Relaxed structures: TiZrS2Se2

One point defect at a time was put into TiZrS2Se2: Ti vacancy; H interstitial. The perfect cell has 24 atoms. Its lattice was held, and the atoms relaxed.

A neutral Ti vacancy in TiZrS2Se2 (P-3m1), 24-atom cell, relaxed in PBE+D3(BJ) (VASP):
{"group": "P-3m1", "cell": {"a": 7.09, "c": 11.552}, "sites": [["S", "2d", "1/3", "2/3", 0.3796], ["S", "6i", 0.1744, 0.3489, 0.6129], ["Se", "2d", "1/3", "2/3", 0.8516], ["Se", "6i", 0.1667, 0.3335, 0.1469], ["Ti", "3f", 0, 0.5, 0.5], ["Zr", "1a", 0, 0, 0], ["Zr", "3e", 0, 0.5, 0]]}

A neutral H interstitial in TiZrS2Se2 (P-3m1), 24-atom cell, relaxed in PBE+D3(BJ) (VASP):
{"group": "P3m1", "cell": {"a": 7.09, "c": 11.552}, "sites": [["H", "1b", "1/3", "2/3", 0.2739], ["S", "1b", "1/3", "2/3", 0.392], ["S", "1c", "2/3", "1/3", 0.6273], ["S", "3d", 0.1687, 0.3374, 0.6174], ["S", "3d", 0.3333, 0.1667, 0.3848], ["Se", "1b", "1/3", "2/3", 0.8528], ["Se", "1c", "2/3", "1/3", 0.1449], ["Se", "3d", 0.1651, 0.3302, 0.1442], ["Se", "3d", 0.3337, 0.1668, 0.8523], ["Ti", "1a", 0, 0, 0.5098], ["Ti", "3d", 0.5103, 0.0207, 0.5029], ["Zr", "1a", 0, 0, 0.9965], ["Zr", "3d", 0.5001, 0.0002, 0.9985]]}
